Crystal record: LaTaTe (P4/nmm)

LaTaTe was built from LaSbTe (P4/nmm) by replacing Sb by Ta.

How was it computed?
Our DFT code relaxed the cell in PBE, with our DFT code's soft PAW datasets, plane waves to 420 eV, Gaussian smearing of 0.1 eV. A copy was also relaxed with the machine-learned potential MACE-MPA-0.

Computing times, on virtual CPUs of a shared Intel Xeon (Granite Rapids) server
Method | k-points | One run
PBE (our DFT code) | 8×8×4 | 68 s on 1 CPU
r2SCAN (VASP) | 8×8×4 | not given
MACE-MPA-0 | n/a | under 1 s on 1 CPU
One run is the wall time to compute the 6-atom cell from scratch, at fixed geometry with those k-points, plus any analysis of its bands, orbitals and charges, which differs between methods.

The cell's proportions changed by 26% as it relaxed. A machine-learned potential finds that this structure, once disturbed, distorts and gains at least 131 meV per atom. The density of states is a broadened average over interpolated bands, and can be 20% or more from the value at the Fermi level itself.

Where are the atoms?
Tetragonal, P4/nmm (No. 129, origin choice 1), with a = 4.008 Å, c = 11.065 Å
Ta 2a (0, 0, 0)
Te 2c (0, 1/2, 0.3942)
La 2c (1/2, 0, 0.2669)

What is known of its stability?
At 0 K, PBE finds it unstable, with imaginary vibration at the zone centre (down to 89i cm⁻¹).

What does the calculation predict?
Property | Method and value
Formation energy (eV/atom) | PBE gives −0.134, MACE-MPA-0 gives −0.298
Volume per atom (Å³) | PBE gives 29.63, MACE-MPA-0 gives 29.59
Bulk modulus (GPa) | MACE-MPA-0 gives 58
Density of states at E_F (states/eV per atom) | PBE gives 1.46
Highest phonon at Γ (cm⁻¹) | PBE gives 138, MACE-MPA-0 gives 126

It has no band gap in PBE, and the states at the Fermi level are mainly Ta d.